Relaxed structures: Nb5V2C3N4

Biaxial strain was applied to Nb5V2C3N4 in the (001) plane. Positive strain is tensile. Indices refer to the conventional cell of the ordered crystal (Imm2). The atoms and the rest of the lattice relaxed, so that the only stress is the imposed one.

Nb5V2C3N4 (Imm2), -2.4% biaxial strain in the (001) plane, relaxed in PBEsol (Quantum ESPRESSO):
{"group": "Imm2", "cell": {"a": 2.996, "b": 4.224, "c": 21.953}, "sites": [["C", "2a", 0, 0, 0.0005], ["C", "2a", 0, 0, 0.4324], ["C", "2a", 0, 0, 0.567], ["N", "2a", 0, 0, 0.1484], ["N", "2a", 0, 0, 0.2846], ["N", "2a", 0, 0, 0.7099], ["N", "2a", 0, 0, 0.8541], ["Nb", "2b", 0, 0.5, 0.1395], ["Nb", "2b", 0, 0.5, 0.2786], ["Nb", "2b", 0, 0.5, 0.4316], ["Nb", "2b", 0, 0.5, 0.57], ["Nb", "2b", 0, 0.5, 0.8602], ["V", "2b", 0, 0.5, 0.0003], ["V", "2b", 0, 0.5, 0.7227]]}

Nb5V2C3N4 (Imm2), -1.2% biaxial strain in the (001) plane, relaxed in PBEsol (Quantum ESPRESSO):
{"group": "Imm2", "cell": {"a": 3.033, "b": 4.276, "c": 21.692}, "sites": [["C", "2a", 0, 0, 0.0006], ["C", "2a", 0, 0, 0.4315], ["C", "2a", 0, 0, 0.5675], ["N", "2a", 0, 0, 0.148], ["N", "2a", 0, 0, 0.2834], ["N", "2a", 0, 0, 0.7108], ["N", "2a", 0, 0, 0.8547], ["Nb", "2b", 0, 0.5, 0.1405], ["Nb", "2b", 0, 0.5, 0.2799], ["Nb", "2b", 0, 0.5, 0.4316], ["Nb", "2b", 0, 0.5, 0.5702], ["Nb", "2b", 0, 0.5, 0.8587], ["V", "2b", 0, 0.5, 0.0004], ["V", "2b", 0, 0.5, 0.7223]]}

Nb5V2C3N4 (Imm2), +1.2% biaxial strain in the (001) plane, relaxed in PBEsol (Quantum ESPRESSO):
{"group": "Imm2", "cell": {"a": 3.107, "b": 4.38, "c": 21.256}, "sites": [["C", "2a", 0, 0, 0.0007], ["C", "2a", 0, 0, 0.4304], ["C", "2a", 0, 0, 0.5686], ["N", "2a", 0, 0, 0.1474], ["N", "2a", 0, 0, 0.2817], ["N", "2a", 0, 0, 0.7124], ["N", "2a", 0, 0, 0.8555], ["Nb", "2b", 0, 0.5, 0.1418], ["Nb", "2b", 0, 0.5, 0.2818], ["Nb", "2b", 0, 0.5, 0.4314], ["Nb", "2b", 0, 0.5, 0.5707], ["Nb", "2b", 0, 0.5, 0.8568], ["V", "2b", 0, 0.5, 0.0004], ["V", "2b", 0, 0.5, 0.7205]]}

Nb5V2C3N4 (Imm2), +2.4% biaxial strain in the (001) plane, relaxed in PBEsol (Quantum ESPRESSO):
{"group": "Imm2", "cell": {"a": 3.144, "b": 4.431, "c": 21.075}, "sites": [["C", "2a", 0, 0, 0.0008], ["C", "2a", 0, 0, 0.4302], ["C", "2a", 0, 0, 0.5688], ["N", "2a", 0, 0, 0.1473], ["N", "2a", 0, 0, 0.2815], ["N", "2a", 0, 0, 0.7128], ["N", "2a", 0, 0, 0.8556], ["Nb", "2b", 0, 0.5, 0.1419], ["Nb", "2b", 0, 0.5, 0.2822], ["Nb", "2b", 0, 0.5, 0.4312], ["Nb", "2b", 0, 0.5, 0.571], ["Nb", "2b", 0, 0.5, 0.8566], ["V", "2b", 0, 0.5, 0.0003], ["V", "2b", 0, 0.5, 0.7197]]}

Nb5V2C3N4 (Imm2), +2.4% biaxial strain in the (001) plane, other dimensions held, relaxed in PBEsol (Quantum ESPRESSO):
{"group": "Imm2", "cell": {"a": 3.144, "b": 4.431, "c": 21.458}, "sites": [["C", "2a", 0, 0, 0.0006], ["C", "2a", 0, 0, 0.4299], ["C", "2a", 0, 0, 0.5689], ["N", "2a", 0, 0, 0.1468], ["N", "2a", 0, 0, 0.2816], ["N", "2a", 0, 0, 0.7125], ["N", "2a", 0, 0, 0.8554], ["Nb", "2b", 0, 0.5, 0.1418], ["Nb", "2b", 0, 0.5, 0.2816], ["Nb", "2b", 0, 0.5, 0.4318], ["Nb", "2b", 0, 0.5, 0.5702], ["Nb", "2b", 0, 0.5, 0.8567], ["V", "2b", 0, 0.5, 0.0006], ["V", "2b", 0, 0.5, 0.7217]]}
